Relaxed structures: Ta3VC4

A uniaxial stress strained Ta3VC4 along [001]. Positive strain is tensile. The atoms and the rest of the lattice relaxed, so that the only stress is the imposed one.

Ta3VC4 (Pm-3m), -0.8% uniaxial strain along [001], relaxed in r2SCAN (VASP):
{"group": "P4/mmm", "cell": {"a": 4.418, "c": 4.375}, "sites": [["C", "1b", 0, 0, 0.5], ["C", "1d", 0.5, 0.5, 0.5], ["C", "2f", 0, 0.5, 0], ["Ta", "1c", 0.5, 0.5, 0], ["Ta", "2e", 0, 0.5, 0.5], ["V", "1a", 0, 0, 0]]}

Ta3VC4 (Pm-3m), -0.8% uniaxial strain along [001], relaxed in PBEsol (GPAW):
{"group": "P4/mmm", "cell": {"a": 4.393, "c": 4.351}, "sites": [["C", "1b", 0, 0, 0.5], ["C", "1d", 0.5, 0.5, 0.5], ["C", "2f", 0, 0.5, 0], ["Ta", "1c", 0.5, 0.5, 0], ["Ta", "2e", 0, 0.5, 0.5], ["V", "1a", 0, 0, 0]]}

Ta3VC4 (Pm-3m), +0.8% uniaxial strain along [001], relaxed in r2SCAN (VASP):
{"group": "P4/mmm", "cell": {"a": 4.402, "c": 4.445}, "sites": [["C", "1b", 0, 0, 0.5], ["C", "1d", 0.5, 0.5, 0.5], ["C", "2f", 0, 0.5, 0], ["Ta", "1c", 0.5, 0.5, 0], ["Ta", "2e", 0, 0.5, 0.5], ["V", "1a", 0, 0, 0]]}

Ta3VC4 (Pm-3m), +0.8% uniaxial strain along [001], relaxed in PBEsol (GPAW):
{"group": "P4/mmm", "cell": {"a": 4.379, "c": 4.421}, "sites": [["C", "1b", 0, 0, 0.5], ["C", "1d", 0.5, 0.5, 0.5], ["C", "2f", 0, 0.5, 0], ["Ta", "1c", 0.5, 0.5, 0], ["Ta", "2e", 0, 0.5, 0.5], ["V", "1a", 0, 0, 0]]}

Ta3VC4 (Pm-3m), +1.6% uniaxial strain along [001], relaxed in r2SCAN (VASP):
{"group": "P4/mmm", "cell": {"a": 4.395, "c": 4.481}, "sites": [["C", "1b", 0, 0, 0.5], ["C", "1d", 0.5, 0.5, 0.5], ["C", "2f", 0, 0.5, 0], ["Ta", "1c", 0.5, 0.5, 0], ["Ta", "2e", 0, 0.5, 0.5], ["V", "1a", 0, 0, 0]]}

Ta3VC4 (Pm-3m), +1.6% uniaxial strain along [001], relaxed in PBEsol (GPAW):
{"group": "P4/mmm", "cell": {"a": 4.373, "c": 4.456}, "sites": [["C", "1b", 0, 0, 0.5], ["C", "1d", 0.5, 0.5, 0.5], ["C", "2f", 0, 0.5, 0], ["Ta", "1c", 0.5, 0.5, 0], ["Ta", "2e", 0, 0.5, 0.5], ["V", "1a", 0, 0, 0]]}

Ta3VC4 (Pm-3m), +1.6% uniaxial strain along [001], other dimensions held, relaxed in r2SCAN (VASP):
{"group": "P4/mmm", "cell": {"a": 4.41, "c": 4.481}, "sites": [["C", "1b", 0, 0, 0.5], ["C", "1d", 0.5, 0.5, 0.5], ["C", "2f", 0, 0.5, 0], ["Ta", "1c", 0.5, 0.5, 0], ["Ta", "2e", 0, 0.5, 0.5], ["V", "1a", 0, 0, 0]]}

Ta3VC4 (Pm-3m), +1.6% uniaxial strain along [001], other dimensions held, relaxed in PBEsol (GPAW):
{"group": "P4/mmm", "cell": {"a": 4.386, "c": 4.456}, "sites": [["C", "1b", 0, 0, 0.5], ["C", "1d", 0.5, 0.5, 0.5], ["C", "2f", 0, 0.5, 0], ["Ta", "1c", 0.5, 0.5, 0], ["Ta", "2e", 0, 0.5, 0.5], ["V", "1a", 0, 0, 0]]}
